Relaxed structures: CdZn4SSe4

In CdZn4SSe4, every Cd atom was replaced by Mg, Hg or Pb. Each began in the structure of CdZn4SSe4, and the atoms and the lattice relaxed within its symmetry.

CdZn4SSe4 (I-4m2), relaxed in GAM (VASP):
{"group": "I-4m2", "cell": {"a": 4.133, "c": 29.476}, "sites": [["Cd", "2b", 0, 0, 0.5], ["S", "2c", 0, 0.5, 0.25], ["Se", "4f", 0, 0.5, 0.0588], ["Se", "4f", 0, 0.5, 0.6571], ["Zn", "4e", 0, 0, 0.1078], ["Zn", "4e", 0, 0, 0.2938]]}

MgZn4SSe4 (I-4m2), relaxed in GAM (VASP):
{"group": "I-4m2", "cell": {"a": 4.104, "c": 29.067}, "sites": [["Mg", "2b", 0, 0, 0.5], ["S", "2c", 0, 0.5, 0.25], ["Se", "4f", 0, 0.5, 0.0541], ["Se", "4f", 0, 0.5, 0.655], ["Zn", "4e", 0, 0, 0.1047], ["Zn", "4e", 0, 0, 0.2948]]}

MgZn4SSe4 (I-4m2), relaxed in r2SCAN (VASP):
{"group": "I-4m2", "cell": {"a": 4.0, "c": 28.39}, "sites": [["Mg", "2b", 0, 0, 0.5], ["S", "2c", 0, 0.5, 0.25], ["Se", "4f", 0, 0.5, 0.0553], ["Se", "4f", 0, 0.5, 0.6553], ["Zn", "4e", 0, 0, 0.1054], ["Zn", "4e", 0, 0, 0.2947]]}

HgZn4SSe4 (I-4m2), relaxed in GAM (VASP):
{"group": "I-4m2", "cell": {"a": 4.139, "c": 29.632}, "sites": [["Hg", "2b", 0, 0, 0.5], ["S", "2c", 0, 0.5, 0.25], ["Se", "4f", 0, 0.5, 0.0601], ["Se", "4f", 0, 0.5, 0.6577], ["Zn", "4e", 0, 0, 0.1086], ["Zn", "4e", 0, 0, 0.2936]]}

HgZn4SSe4 (I-4m2), relaxed in r2SCAN (VASP):
{"group": "I-4m2", "cell": {"a": 4.024, "c": 28.783}, "sites": [["Hg", "2b", 0, 0, 0.5], ["S", "2c", 0, 0.5, 0.25], ["Se", "4f", 0, 0.5, 0.0601], ["Se", "4f", 0, 0.5, 0.6574], ["Zn", "4e", 0, 0, 0.1084], ["Zn", "4e", 0, 0, 0.2938]]}

PbZn4SSe4 (I-4m2), unstable to distortion according to a learned potential, relaxed in GAM (VASP):
{"group": "I-4m2", "cell": {"a": 4.169, "c": 30.928}, "sites": [["Pb", "2b", 0, 0, 0.5], ["S", "2c", 0, 0.5, 0.25], ["Se", "4f", 0, 0.5, 0.0692], ["Se", "4f", 0, 0.5, 0.6622], ["Zn", "4e", 0, 0, 0.1157], ["Zn", "4e", 0, 0, 0.2914]]}

PbZn4SSe4 (I-4m2), unstable to distortion according to a learned potential, relaxed in r2SCAN (VASP):
{"group": "I-4m2", "cell": {"a": 4.04, "c": 30.278}, "sites": [["Pb", "2b", 0, 0, 0.5], ["S", "2c", 0, 0.5, 0.25], ["Se", "4f", 0, 0.5, 0.0701], ["Se", "4f", 0, 0.5, 0.6624], ["Zn", "4e", 0, 0, 0.1162], ["Zn", "4e", 0, 0, 0.2914]]}

MgZn4SSe4 (I-4m2), held on the lattice of CdZn4SSe4, relaxed in PBEsol (VASP):
{"group": "I-4m2", "cell": {"a": 3.999, "c": 28.514}, "sites": [["Mg", "2b", 0, 0, 0.5], ["S", "2c", 0, 0.5, 0.25], ["Se", "4f", 0, 0.5, 0.056], ["Se", "4f", 0, 0.5, 0.6556], ["Zn", "4e", 0, 0, 0.1059], ["Zn", "4e", 0, 0, 0.2946]]}

MgZn4SSe4 (I-4m2), held on the lattice of CdZn4SSe4, relaxed in GAM (VASP):
{"group": "I-4m2", "cell": {"a": 4.133, "c": 29.476}, "sites": [["Mg", "2b", 0, 0, 0.5], ["S", "2c", 0, 0.5, 0.25], ["Se", "4f", 0, 0.5, 0.0541], ["Se", "4f", 0, 0.5, 0.655], ["Zn", "4e", 0, 0, 0.1047], ["Zn", "4e", 0, 0, 0.2949]]}

MgZn4SSe4 (I-4m2), held on the lattice of CdZn4SSe4, relaxed in r2SCAN (VASP):
{"group": "I-4m2", "cell": {"a": 4.02, "c": 28.683}, "sites": [["Mg", "2b", 0, 0, 0.5], ["S", "2c", 0, 0.5, 0.25], ["Se", "4f", 0, 0.5, 0.0554], ["Se", "4f", 0, 0.5, 0.6555], ["Zn", "4e", 0, 0, 0.1056], ["Zn", "4e", 0, 0, 0.2947]]}
